Rb6ScAlO6 (Cm)

Rb6ScAlO6 was built from Rb6GaAlO6 (Cm; itself made from K3AlO3 by substitution) by replacing Ga by Sc.

Method
Structure relaxed by PBE in the program VASP. Also run on that structure: LDA (Quantum ESPRESSO). Relaxed separately: the machine-learned potential SevenNet-l3i5.

Computing times, on virtual CPUs of a shared server
Method | k-points | One run
PBE (VASP) | 4×4×4 | not given
LDA (Quantum ESPRESSO) | 4×4×4 | 4.3 min on 6 CPUs
SevenNet-l3i5 | n/a | 1.1 s on 1 CPU
One run is the wall time to compute the 14-atom cell from scratch, at fixed geometry with those k-points, plus any analysis of its bands, orbitals and charges, which differs between methods.

Properties
Property | Method and value
Band gap (eV) | PBE gives 2.52, LDA gives 2.30
Formation energy (eV/atom) | PBE gives −1.956, SevenNet-l3i5 gives −1.956
Volume per atom (Å³) | PBE gives 21.58, SevenNet-l3i5 gives 21.56
Bulk modulus (GPa) | SevenNet-l3i5 gives 32
Harmonic-mean electron mass (m_e) | PBE gives 0.424

In PBE the gap is direct; the valence edge is mainly O p. Local-orbital LDA in the program SIESTA disagrees on the volume per atom, giving 18.86 Å³.

Stability
At 0 K, SevenNet-l3i5 finds a vibration that is very soft or unstable.

Structure
The crystal is monoclinic (Cm). Its primitive cell in POSCAR format:
Rb6ScAlO6
1.0
-6.9891 0.0455 0.0312
3.032 -6.2974 0.0312
0.857 1.354 6.871
O Al Sc Rb
6 1 1 6
Direct
0.419 0.1485 0.2693
0.8481 0.5987 0.7371
0.5987 0.8481 0.7371
0.1485 0.419 0.2693
0.0874 0.0874 0.8417
0.8776 0.8776 0.1125
0.8365 0.8365 0.8443
0.1576 0.1576 0.1421
0.6417 0.6417 0.354
0.3753 0.3753 0.653
0.2116 0.8058 0.5153
0.8058 0.2116 0.5153
0.2606 0.7316 0.0044
0.7316 0.2606 0.0044

Sc has 4 O at 1.97 to 2.07 Å.